Monoclinic Al5GaTe6 from first principles

This crystal was derived from GaTe (C2/m) by replacing 83.3% of the Ga by Al in an ordered pattern.

Method
We optimised the atoms and lattice with plane-wave r2SCAN+D3(BJ) in our DFT code, keeping the symmetry. We then ran the hybrid HSE06+D3(BJ) (VASP) on the result. For comparison we relaxed it with rVV10 (our DFT code).

Computing times, on virtual CPUs of a shared AMD EPYC server
Method | k-points | One run
r2SCAN+D3(BJ) (our DFT code) | 6×6×3 | 2.5 min on 1 CPU
rVV10 (our DFT code) | 6×6×3 | 1.9 min on 1 CPU
r2SCAN+rVV10 (VASP) | 6×6×3 | not given
HSE06+D3(BJ) (VASP) | 3×3×2 | not given
One run is the wall time to compute the 12-atom cell from scratch, at fixed geometry with those k-points, plus any analysis of its bands, orbitals and charges, which differs between methods.

Spin-orbit coupling is left out of the properties listed below, though the crystal holds Te.

Structure
data_Al5GaTe6
_symmetry_space_group_name_H-M 'Cm'
_symmetry_Int_Tables_number 8
_cell_length_a 17.924
_cell_length_b 4.092
_cell_length_c 10.672
_cell_angle_alpha 90
_cell_angle_beta 106.11
_cell_angle_gamma 90
loop_
_atom_site_label
_atom_site_fract_x
_atom_site_fract_y
_atom_site_fract_z
Al1 0.9342 0 0.9142
Al2 0.0644 0 0.088
Al3 0.7437 0 0.2987
Al4 0.2548 0 0.6982
Ga1 0.6442 0 0.419
Al5 0.3598 0 0.5815
Te1 0.9555 0 0.6739
Te2 0.0462 0 0.3281
Te3 0.6569 0 0.6738
Te4 0.3417 0 0.3249
Te5 0.6548 0 0.0549
Te6 0.3438 0 0.9445

Stability
At 0 K, r2SCAN+D3(BJ) finds no imaginary vibration at the zone centre. Its r2SCAN+D3(BJ) energy of mixing from GaTe and AlTe in the C2/m structure is −3 meV/atom.

Properties
Method | Band gap (eV) | Formation energy (eV/atom) | Volume per atom (Å³) | Bulk modulus (GPa)
r2SCAN+D3(BJ) | 1.71 | −0.434 | 31.34 | n/a
HSE06+D3(BJ) | 2.05 | n/a | n/a | n/a
rVV10 | 0.98 | −0.375 | 31.92 | 24

In r2SCAN+D3(BJ) the gap is nearly direct; the valence edge is mainly Te p and Al p.